Relaxed structures: PtSe2

Superlattices of PtSe2 and TaSe2 were built with (0001) interfaces. Each has n planes of Pt and then n of Ta, and n was varied. Each stands free: its atoms and lattice relaxed, so the two kinds of layer share one in-plane lattice. The two pure crystals are given unstrained, in the same structure.

PtSe2 (P-3m1), relaxed in BEEF-vdW (VASP) (doubtful: it relaxed to a cell whose proportions differ from the given one's by over 8%):
{"group": "P-3m1", "cell": {"a": 3.774, "c": 5.803}, "sites": [["Pt", "1a", 0, 0, 0], ["Se", "2d", "1/3", "2/3", 0.2283]]}

PtSe2 (P-3m1), relaxed in optB88-vdW (SIESTA):
{"group": "P-3m1", "cell": {"a": 3.779, "c": 5.392}, "sites": [["Pt", "1a", 0, 0, 0], ["Se", "2d", "1/3", "2/3", 0.252]]}

TaPtSe4 (P-3m1), 1 + 1 superlattice, relaxed in rev-vdW-DF2 (VASP):
{"group": "P-3m1", "cell": {"a": 3.616, "c": 11.758}, "sites": [["Pt", "1b", 0, 0, 0.5], ["Se", "2d", "1/3", "2/3", 0.1362], ["Se", "2d", "1/3", "2/3", 0.6179], ["Ta", "1a", 0, 0, 0]]}

TaPtSe4 (P-3m1), 1 + 1 superlattice, relaxed in LDA (GPAW):
{"group": "P-3m1", "cell": {"a": 3.564, "c": 11.266}, "sites": [["Pt", "1b", 0, 0, 0.5], ["Se", "2d", "1/3", "2/3", 0.1403], ["Se", "2d", "1/3", "2/3", 0.6204], ["Ta", "1a", 0, 0, 0]]}

TaPtSe4 (P-3m1), 1 + 1 superlattice, relaxed in BEEF-vdW (VASP) (doubtful: it relaxed to a cell whose proportions differ from the given one's by over 8%):
{"group": "P-3m1", "cell": {"a": 3.644, "c": 13.018}, "sites": [["Pt", "1b", 0, 0, 0.5], ["Se", "2d", "1/3", "2/3", 0.123], ["Se", "2d", "1/3", "2/3", 0.6072], ["Ta", "1a", 0, 0, 0]]}

TaPtSe4 (P-3m1), 1 + 1 superlattice, relaxed in optB88-vdW (SIESTA):
{"group": "P-3m1", "cell": {"a": 3.653, "c": 12.005}, "sites": [["Pt", "1b", 0, 0, 0.5], ["Se", "2d", "1/3", "2/3", 0.1335], ["Se", "2d", "1/3", "2/3", 0.6187], ["Ta", "1a", 0, 0, 0]]}

TaPtSe4 (P-3m1), 2 + 2 superlattice, relaxed in r2SCAN+D3(BJ) (VASP):
{"group": "P-3m1", "cell": {"a": 3.605, "c": 23.693}, "sites": [["Pt", "2c", 0, 0, 0.3805], ["Se", "2d", "1/3", "2/3", 0.1972], ["Se", "2d", "1/3", "2/3", 0.4381], ["Se", "2d", "1/3", "2/3", 0.6773], ["Se", "2d", "1/3", "2/3", 0.9364], ["Ta", "2c", 0, 0, 0.1305]]}

TaPtSe4 (P-3m1), 2 + 2 superlattice, relaxed in rev-vdW-DF2 (VASP):
{"group": "P-3m1", "cell": {"a": 3.618, "c": 23.422}, "sites": [["Pt", "2c", 0, 0, 0.3819], ["Se", "2d", "1/3", "2/3", 0.1994], ["Se", "2d", "1/3", "2/3", 0.4409], ["Se", "2d", "1/3", "2/3", 0.6774], ["Se", "2d", "1/3", "2/3", 0.9373], ["Ta", "2c", 0, 0, 0.1311]]}
